Relaxed structures: Cu2ZnSnSe4

In Cu2ZnSnSe4, a fraction x of the Sn atoms was replaced by Ge. Every composition used one cell of 16 atoms with 2 of these sites, and the atoms and the lattice relaxed.

Cu2ZnSnSe4 (C2), relaxed in PBEsol (VASP):
{"group": "C2", "cell": {"a": 8.017, "b": 11.314, "c": 5.669, "beta": 135.0}, "sites": [["Cu", "2a", 0, 0, 0], ["Cu", "2b", 0, 0.25, 0.5], ["Se", "4c", 0.2298, 0.1193, 0.9694], ["Se", "4c", 0.2394, 0.3806, 0.5098], ["Sn", "2b", 0, 0.7501, 0.5], ["Zn", "2a", 0, 0.5, 0]]}

Cu2ZnSnSe4 (C2), relaxed in r2SCAN (GPAW):
{"group": "C2", "cell": {"a": 8.066, "b": 11.379, "c": 5.703, "beta": 134.99}, "sites": [["Cu", "2a", 0, 0.0001, 0], ["Cu", "2b", 0, 0.2501, 0.5], ["Se", "4c", 0.2351, 0.12, 0.976], ["Se", "4c", 0.2409, 0.38, 0.506], ["Sn", "2b", 0, 0.75, 0.5], ["Zn", "2a", 0, 0.4999, 0]]}

Cu2ZnSnSe4 (C2), relaxed in PBEsol+D3(BJ) (SIESTA):
{"group": "C2", "cell": {"a": 7.996, "b": 11.315, "c": 5.654, "beta": 134.98}, "sites": [["Cu", "2a", 0, 0, 0], ["Cu", "2b", 0, 0.25, 0.5], ["Se", "4c", 0.2297, 0.119, 0.9684], ["Se", "4c", 0.2385, 0.381, 0.5091], ["Sn", "2b", 0, 0.7501, 0.5], ["Zn", "2a", 0, 0.4999, 0]]}

Cu4Zn2SnGeSe8 (C2), relaxed in r2SCAN (GPAW):
{"group": "C2", "cell": {"a": 7.996, "b": 11.245, "c": 8.0, "beta": 90.01}, "sites": [["Cu", "2a", 0, 0.0014, 0], ["Cu", "2b", 0, 0.498, 0.5], ["Cu", "4c", 0.2468, 0.2501, 0.2547], ["Ge", "2b", 0, 0.0007, 0.5], ["Se", "4c", 0.0025, 0.1248, 0.2515], ["Se", "4c", 0.004, 0.6298, 0.7374], ["Se", "4c", 0.2387, 0.8676, 0.9971], ["Se", "4c", 0.2496, 0.8777, 0.5036], ["Sn", "2a", 0, 0.4995, 0], ["Zn", "4c", 0.2496, 0.75, 0.2549]]}

Cu4Zn2SnGeSe8 (C2), relaxed in PBEsol+D3(BJ) (SIESTA):
{"group": "C2", "cell": {"a": 7.933, "b": 11.197, "c": 7.937, "beta": 90.03}, "sites": [["Cu", "2a", 0, 0.002, 0], ["Cu", "2b", 0, 0.4974, 0.5], ["Cu", "4c", 0.246, 0.2501, 0.2543], ["Ge", "2b", 0, 0.0004, 0.5], ["Se", "4c", 0.0037, 0.1255, 0.2473], ["Se", "4c", 0.0059, 0.6311, 0.7335], ["Se", "4c", 0.2346, 0.867, 0.9954], ["Se", "4c", 0.2464, 0.3764, 0.4952], ["Sn", "2a", 0, 0.4998, 0], ["Zn", "4c", 0.2496, 0.2501, 0.7457]]}

Cu2ZnGeSe4 (C2), relaxed in PBEsol (VASP):
{"group": "C2", "cell": {"a": 7.88, "b": 11.059, "c": 5.573, "beta": 134.99}, "sites": [["Cu", "2a", 0, 0, 0], ["Cu", "2b", 0, 0.2499, 0.5], ["Ge", "2b", 0, 0.75, 0.5], ["Se", "4c", 0.2426, 0.1249, 0.4895], ["Se", "4c", 0.2468, 0.8751, 0.0042], ["Zn", "2a", 0, 0.5, 0]]}

Cu2ZnGeSe4 (C2), relaxed in PBEsol+D3(BJ) (SIESTA):
{"group": "C2", "cell": {"a": 7.874, "b": 11.068, "c": 5.568, "beta": 134.99}, "sites": [["Cu", "2a", 0, 0, 0], ["Cu", "2b", 0, 0.2499, 0.5], ["Ge", "2b", 0, 0.75, 0.5], ["Se", "4c", 0.2423, 0.1246, 0.4901], ["Se", "4c", 0.2478, 0.8754, 0.0055], ["Zn", "2a", 0, 0.5, 0]]}
